Computed properties of HfAu6Ga (P4/mmm)

This crystal was modelled from HfRh6Ga (P4/mmm) by replacing Rh by Au.

Method
Our DFT code relaxed the cell in r2SCAN, with our DFT code's soft PAW datasets, plane waves to 500 eV, Gaussian smearing of 0.1 eV. That geometry also served for the hybrid HSE06 (our DFT code). A copy was also relaxed with PBEsol (our DFT code).

Computing times, on virtual CPUs of a shared AMD EPYC server
Method | k-points | One run
r2SCAN (our DFT code) | 7×7×10 | 86 s on 1 CPU
PBEsol (our DFT code) | 7×7×10 | 54 s on 1 CPU
MS0 (VASP) | 7×7×10 | not given
LAK (VASP) | 7×7×10 | not given
HSE06 (our DFT code) | 6×6×8 | 76 s on 8 CPUs
HSE03 (our DFT code) | 6×6×8 | 67 s on 8 CPUs
One run is the wall time to compute the 8-atom cell from scratch, at fixed geometry with those k-points, plus any analysis of its bands, orbitals and charges, which differs between methods.

A machine-learned potential finds that this structure, once disturbed, distorts and gains at least 22 meV per atom. HSE06 tends to make a metal's bands too wide and its moments too large, so a GGA is often nearer to measurement. The density of states is a broadened average over interpolated bands, and can be 20% or more from the value at the Fermi level itself.

Properties
Property | Method and value
Formation energy (eV/atom) | r2SCAN gives −0.163, PBEsol gives −0.193
Volume per atom (Å³) | r2SCAN gives 17.89, PBEsol gives 17.42
Bulk modulus (GPa) | PBEsol gives 150
Density of states at E_F (states/eV per atom) | r2SCAN gives 0.36, HSE06 gives 0.28, PBEsol gives 0.42
Shear modulus (GPa) | PBEsol gives 16
Debye temperature from elasticity (K) | PBEsol gives 125

It has no band gap in r2SCAN. It has none in HSE06 or HSE03 either. The machine-learned potential PET-OMat-S disagrees on the bulk modulus, giving 112 GPa.

Stability
At 0 K, PBEsol finds a vibration that is very soft or unstable.

Structure
The crystal is tetragonal (P4/mmm). Its primitive cell in JSON:
{"lattice_angstrom": [[6.1707, 0.0, 0.0], [0.0, 6.1707, 0.0], [0.0, 0.0, 3.7576]], "species": ["Ga", "Au", "Au", "Au", "Au", "Au", "Au", "Hf"], "fractional": [[0.5, 0.5, 0.0], [0.0, 0.5, 0.0], [0.5, 0.0, 0.0], [0.2511, 0.2511, 0.5], [0.7489, 0.7489, 0.5], [0.7489, 0.2511, 0.5], [0.2511, 0.7489, 0.5], [0.0, 0.0, 0.0]]}